Tetragonal Cr3Pt4 from first principles

Cr3Pt4 was modelled from Cr3Rh4 (I4/mmm) by replacing Rh by Pt.

Method
We optimised the atoms and lattice with plane-wave r2SCAN in VASP, keeping the symmetry. For comparison we relaxed it with PBEsol (VASP), the machine-learned potential PET-OMat-S and r2SCAN-L (VASP).

Computing times, on virtual CPUs of a shared Intel Xeon server
Method | k-points | One run
r2SCAN (VASP) | 13×13×13 | 5.1 min on 2 CPUs
PBEsol (VASP) | 13×13×13 | 1.7 min on 4 CPUs
LAK (VASP) | 13×13×13 | 6.1 min on 2 CPUs
r2SCAN-L (VASP) | 13×13×13 | 2.6 min on 2 CPUs
PET-OMat-S | n/a | under 1 s on 1 CPU
One run is the wall time to compute the 7-atom cell from scratch, at fixed geometry with those k-points, plus any analysis of its bands, orbitals and charges, which differs between methods.

A machine-learned potential finds that this structure, once disturbed, distorts and gains at least 27 meV per atom. The properties listed below are for a state with no moment on Cr. r2SCAN-L is an orbital-free form of r2SCAN, which takes the density's Laplacian in place of the kinetic energy density. The density of states is a broadened average over interpolated bands, and can be 20% or more from the value at the Fermi level itself.

Structure
The crystal is tetragonal (I4/mmm). Its primitive cell in POSCAR format:
Cr3Pt4
1.0
0 -2.6658 0
-2.6658 0 0
1.3329 -1.3329 -13.4657
Cr Pt
3 4
Direct
0 0 0
0.284 0.716 0.432
0.716 0.284 0.568
0.1501 0.8499 0.6998
0.8499 0.1501 0.3002
0.433 0.567 0.134
0.567 0.433 0.866

Properties
Formation energy (eV/atom): r2SCAN gives 0.000, PBEsol gives −0.147, PET-OMat-S gives −0.145, r2SCAN-L gives −0.059
Volume per atom (Å³): r2SCAN gives 13.67, PBEsol gives 13.44, PET-OMat-S gives 13.98, r2SCAN-L gives 13.88
Density of states at E_F (states/eV per atom): r2SCAN gives 1.04, PBEsol gives 1.04, r2SCAN-L gives 1.16

It has no band gap in r2SCAN, and the states at the Fermi level are mainly Cr d and Pt d.

Stability
At 0 K, PET-OMat-S finds it unstable, with imaginary vibration at the zone centre (down to 52i cm⁻¹).